Relaxed structures: Sc2GeSiO7

In Sc2GeSiO7, every Sc atom was replaced by Al, Ga, Y or In. Each began in the structure of Sc2GeSiO7, and the atoms and the lattice relaxed within its symmetry.

In2GeSiO7 (Cm), held on the lattice of Sc2GeSiO7, relaxed in PBEsol (VASP):
{"group": "Cm", "cell": {"a": 6.477, "b": 8.612, "c": 4.823, "beta": 102.38}, "sites": [["Ge", "2a", 0.2444, 0, 0.4048], ["In", "4b", 0.0048, 0.3054, 0.9999], ["O", "2a", 0.076, 0.5, 0.3083], ["O", "2a", 0.3754, 0, 0.7599], ["O", "2a", 0.4781, 0.5, 0.436], ["O", "4b", 0.2513, 0.1769, 0.2275], ["O", "4b", 0.2682, 0.3452, 0.7772], ["Si", "2a", 0.2776, 0.5, 0.5819]]}
